Computed properties of Pt3In3Sn2 (Pm)

This crystal was derived from Pt3Cd3Sn2 (Pm; itself made from Ag3Sn by substitution) by replacing Cd by In.

We optimised the atoms and lattice with plane-wave PBEsol in VASP, keeping the symmetry. For comparison we relaxed it with the machine-learned potential PET-OMat-S.

Computing times, on virtual CPUs of a shared server
Method | k-points | One run
PBEsol (VASP) | 7×9×6 | 3.8 min on 2 CPUs
PET-OMat-S | n/a | under 1 s on 1 CPU
One run is the wall time to compute the 8-atom cell from scratch, at fixed geometry with those k-points, plus any analysis of its bands, orbitals and charges, which differs between methods.

The cell's proportions changed by 23% as it relaxed. The density of states is a broadened average over interpolated bands, and can be 20% or more from the value at the Fermi level itself. The k-mesh alone can make changes of about 3% in the density of states, so its trend here is hardly resolved.

The crystal is monoclinic (Pm). Its primitive cell in fractional coordinates:
a, b, c = 6.222, 3.855, 6.851 Å; α, β, γ = 90°, 86.07°, 90°
In 0.7504 0 0.4342
In 0.1958 0 0.2854
In 0.9462 0.5 0.0435
Sn 0.4898 0 0.9275
Sn 0.3171 0.5 0.6062
Pt 0.5228 0.5 0.2355
Pt 0.0602 0 0.7404
Pt 0.7176 0.5 0.7273

Formation energy (eV/atom): PBEsol gives −0.346, PET-OMat-S gives −0.342
Volume per atom (Å³): PBEsol gives 20.49, PET-OMat-S gives 21.69
Density of states at E_F (states/eV per atom): PBEsol gives 0.33

It has no band gap in PBEsol.

At 0 K, PET-OMat-S finds almost no stiffness against one strain.